Crystal record: Eu6Co6P17 (I-43m)

The starting structure is that of Ce6Ni6P17 (I-43m), with Ce replaced by Eu, and Ni replaced by Co.

Method
VASP relaxed the atoms and the lattice in PBE+U, with PBE PAW potentials (P, Co, Eu), a 520 eV cutoff, Gaussian smearing of 0.1 eV, U = 6 eV on Eu f and 4×4×4 k-points along the computed cell's own vectors. The spins are collinear and spin–orbit coupling is left out, so no moment has an orbital part. An atom's moment is the part within a sphere round it, so the atoms' moments needn't add up to the cell's. In a test, a search of spin orders like the one below ended with antiparallel spins for three in four known antiferromagnets, and with parallel ones for seven in eight ferromagnets.

Computing times, on virtual CPUs of a shared server
Method | k-points | Work | Runs | Total CPU time
PBE+U (VASP) | 4×4×4 | 1 cell of 29 atoms, relaxed | 6 | 38 h
A total includes any relaxation, mostly from another method's geometry, and further runs for band edges, spin states, other properties or references, whose cells and meshes can differ.

The PBE+U formation energy is against the pure elements, each relaxed by the same method, and has no fitted corrections. In a test on known compounds, such values lay typically 0.05 eV per atom from measured enthalpies, and over 0.18 in one case of ten. It doesn't show whether the crystal is stable against other compounds.

Results
Property | Method and value
Net spin moment of the 29-atom cell | PBE+U gives 41.03 μB
Formation energy | PBE+U gives −0.656 eV/atom
Volume | PBE+U gives 18.65 Å³ per atom

In PBE+U the state given has parallel spins, and no gap or one of under 0.1 eV. Its spins started with sizes of 2.5 μB on Co and 7 μB on Eu. The crystal was first relaxed from a start with the spin of Eu opposed to those of the 3d metals, and two other patterns of signs were then tried at that geometry. The first state is the one given. The nearest other had antiparallel spins that cancel, and lay within 1 meV per atom of Eu of it, above or below. So small a difference leaves the true order open. The relaxation kept the symmetry of the atoms and their starting spins. Any distortions of under 0.02 Å were then averaged out.

Structure
The crystal is cubic, I-43m (No. 217), with a = 10.265 Å. These and the sites are of the conventional cell, and the computed one has 29 atoms.

Element | Site | Position | Spin moment in PBE+U (μB)
P | 24g | 0.0653, 0.3066, 0.3066 | −0.02
P | 8c | 0.2803, 0.2803, 0.2803 | −0.01
P | 2a | 0, 0, 0 | −0.12
Co | 12d | 0, 1/4, 1/2 | −0.05
Eu | 12e | 0, 0, 0.2895 | 6.67